Crystal record: CrVP2 (Imm2)

CrVP2 was derived from NbVP2 (Imm2; itself made from NbAs by substitution) by replacing Nb by Cr.

How was it computed?
The geometry is from PBE (GPAW, 550 eV cutoff) under symmetry constraints. Values from the machine-learned potential MACE-MPA-0 follow a separate relaxation.

Computing times, on virtual CPUs of a shared server
Method | k-points | One run
PBE (GPAW) | 11×11×11 | 61 s on 6 CPUs
SCAN (VASP) | 11×11×11 | not given
MACE-MPA-0 | n/a | under 1 s on 1 CPU
One run is the wall time to compute the 4-atom cell from scratch, at fixed geometry with those k-points, plus any analysis of its bands, orbitals and charges, which differs between methods.

The density of states is a broadened average over interpolated bands, and can be 20% or more from the value at the Fermi level itself. The properties listed below are for a state with no moment on Cr. The formation energy's elemental references include orthorhombic P. The Fermi velocity is from interpolated bands, which at times puts it 10 to 20% too low.

Where are the atoms?
data_CrVP2
_symmetry_space_group_name_H-M 'Imm2'
_symmetry_Int_Tables_number 44
_cell_length_a 3.081
_cell_length_b 3.148
_cell_length_c 10.608
_cell_angle_alpha 90
_cell_angle_beta 90
_cell_angle_gamma 90
loop_
_atom_site_label
_atom_site_fract_x
_atom_site_fract_y
_atom_site_fract_z
P1 0 0 0.9154
P2 0.5 0 0.1696
V1 0 0 0.5001
Cr1 0 0.5 0.2488

What does the calculation predict?
Formation energy (eV/atom): PBE gives −0.664, MACE-MPA-0 gives −0.624
Volume per atom (Å³): PBE gives 12.86, MACE-MPA-0 gives 12.73
Bulk modulus (GPa): MACE-MPA-0 gives 164
Density of states at E_F (states/eV per atom): PBE gives 0.62
Mean Fermi velocity (10⁵ m/s): PBE gives 2.8

It has no band gap in PBE, and the states at the Fermi level are mainly Cr d and V d.

What is known of its stability?
At 0 K, MACE-MPA-0 finds no imaginary vibration in a supercell of 16 atoms.